Relaxed structures: SrCu2Sn

Films of SrCu2Sn with (11-20) faces were cut to different thicknesses. Each has the bulk's composition, and bare surfaces. Indices refer to the conventional cell of the ordered crystal (R-3m). The in-plane lattice was held at the bulk's, and all atoms relaxed.

SrCu2Sn (R-3m), relaxed in PBEsol (VASP):
{"group": "R-3m", "cell": {"a": 4.432, "c": 15.671}, "sites": [["Cu", "6c", 0, 0, 0.1932], ["Sn", "3b", 0, 0, 0.5], ["Sr", "3a", 0, 0, 0]]}

The (11-20) surface of SrCu2Sn (R-3m), 4.4 Å film, relaxed in r2SCAN (VASP):
8
Lattice="7.3883 -0.0295 0 -1.9661 5.5474 0 0 0 15.2183" pbc="T T F"
Sn -0.983 2.774 6.344
Cu 4.851 0.595 6.644
Cu 0.571 4.923 6.644
Sr 2.711 2.759 6.681
Sr 0 0 8.538
Cu 5.248 2.134 8.574
Cu 0.174 3.384 8.574
Sn 3.694 -0.015 8.874

The (11-20) surface of SrCu2Sn (R-3m), 4.4 Å film, relaxed in PBEsol (VASP):
8
Lattice="7.313 -0.0105 0 -1.9321 5.4864 0 0 0 15.2183" pbc="T T F"
Sn -0.966 2.743 6.345
Cu 4.813 0.59 6.641
Cu 0.568 4.886 6.641
Sr 2.69 2.738 6.694
Sr 0 0 8.524
Cu 5.191 2.137 8.577
Cu 0.19 3.339 8.577
Sn 3.656 -0.005 8.874

The (11-20) surface of SrCu2Sn (R-3m), 6.7 Å film, relaxed in r2SCAN (VASP):
12
Lattice="7.3883 -0.0295 0 -1.9661 5.5474 0 0 0 17.4367" pbc="T T F"
Sn -0.983 2.774 6.381
Sr 2.711 2.759 6.396
Cu 4.816 0.655 6.523
Cu 0.606 4.862 6.523
Sr 0 0 8.718
Sn 3.694 -0.015 8.718
Cu 5.261 2.188 8.718
Cu 0.161 3.33 8.718
Cu 4.816 0.655 10.914
Cu 0.606 4.862 10.914
Sr 2.711 2.759 11.041
Sn -0.983 2.774 11.056

The (11-20) surface of SrCu2Sn (R-3m), 6.7 Å film, relaxed in PBEsol (VASP):
12
Lattice="7.313 -0.0105 0 -1.9321 5.4864 0 0 0 17.4367" pbc="T T F"
Sn -0.966 2.743 6.387
Cu 4.787 0.642 6.53
Sr 2.69 2.738 6.459
Cu 0.594 4.834 6.53
Sr 0 0 8.718
Sn 3.656 -0.005 8.718
Cu 5.2 2.194 8.718
Cu 0.181 3.282 8.718
Cu 4.787 0.642 10.907
Cu 0.594 4.834 10.907
Sr 2.69 2.738 10.978
Sn -0.966 2.743 11.05

The (11-20) surface of SrCu2Sn (R-3m), 8.9 Å film, relaxed in r2SCAN (VASP):
16
Lattice="7.3883 -0.0295 0 -1.9661 5.5474 0 0 0 19.655" pbc="T T F"
Sn -0.983 2.774 6.364
Sr 2.711 2.759 6.367
Cu 4.806 0.663 6.535
Cu 0.616 4.855 6.535
Sr 0 0 8.619
Sn 3.694 -0.015 8.75
Cu 5.218 2.156 8.655
Cu 0.205 3.362 8.655
Sn -0.983 2.774 10.905
Cu 4.882 0.574 11
Sr 2.711 2.759 11.036
Cu 0.54 4.944 11
Cu 5.293 2.067 13.12
Cu 0.129 3.451 13.12
Sr 0 0 13.288
Sn 3.694 -0.015 13.291

The (11-20) surface of SrCu2Sn (R-3m), 8.9 Å film, relaxed in PBEsol (VASP):
16
Lattice="7.313 -0.0105 0 -1.9321 5.4864 0 0 0 19.655" pbc="T T F"
Sn -0.966 2.743 6.38
Sr 2.69 2.738 6.459
Cu 4.779 0.648 6.556
Cu 0.602 4.828 6.556
Sr 0 0 8.648
Cu 5.149 2.167 8.658
Cu 0.232 3.309 8.658
Sn 3.656 -0.005 8.762
Sn -0.966 2.743 10.893
Cu 4.854 0.56 10.997
Sr 2.69 2.738 11.007
Cu 0.526 4.916 10.997
Cu 5.225 2.08 13.099
Cu 0.156 3.396 13.099
Sr 0 0 13.196
Sn 3.656 -0.005 13.275
